Crystal record: Al5B2N7 (R3m)

This crystal was built from Ga5B2N7 (R3m; itself made from GaN by substitution) by replacing Ga by Al.

Method
The geometry is from r2SCAN (VASP, 520 eV cutoff) under symmetry constraints. Single-point runs followed with mBJ (VASP). Values from PBEsol (Quantum ESPRESSO) follow a separate relaxation.

Computing times, on virtual CPUs of a shared AMD EPYC server
Method | k-points | One run
r2SCAN (VASP) | 9×9×9 | not given
PBEsol (Quantum ESPRESSO) | 9×9×9 | 92 s on 8 CPUs
mBJ (VASP) | 9×9×9 | not given
One run is the wall time to compute the 14-atom cell from scratch, at fixed geometry with those k-points, plus any analysis of its bands, orbitals and charges, which differs between methods.

A machine-learned potential finds that this structure, once disturbed, distorts and gains at least 118 meV per atom.

Structure
data_Al5B2N7
_symmetry_space_group_name_H-M 'R3m'
_symmetry_Int_Tables_number 160
_cell_length_a 2.964
_cell_length_b 2.964
_cell_length_c 50.634
_cell_angle_alpha 90
_cell_angle_beta 90
_cell_angle_gamma 120
loop_
_atom_site_label
_atom_site_fract_x
_atom_site_fract_y
_atom_site_fract_z
B1 0 0 0.574
B2 0 0 0.7155
N1 0 0 0.3209
N2 0 0 0.6041
N3 0 0 0.8969
N4 0 0 0.1795
N5 0 0 0.4623
N6 0 0 0.7455
N7 0 0 0.0383
Al1 0 0 0.0012
Al2 0 0 0.284
Al3 0 0 0.8598
Al4 0 0 0.1427
Al5 0 0 0.4255

Stability
At 0 K, the machine-learned potential PET-OMat-S finds it unstable, with imaginary vibration in a supercell of 56 atoms (down to 66i cm⁻¹).

Properties
Band gap (eV): r2SCAN gives 3.59, mBJ gives 4.51, PBEsol gives 2.91
Formation energy (eV/atom): r2SCAN gives −1.314, PBEsol gives −1.182
Volume per atom (Å³): r2SCAN gives 9.17, PBEsol gives 9.21
Harmonic-mean electron mass (m_e): r2SCAN gives 0.393

In r2SCAN the gap is indirect; the valence edge is mainly N p; the conduction edge is mainly Al p, N s and B p.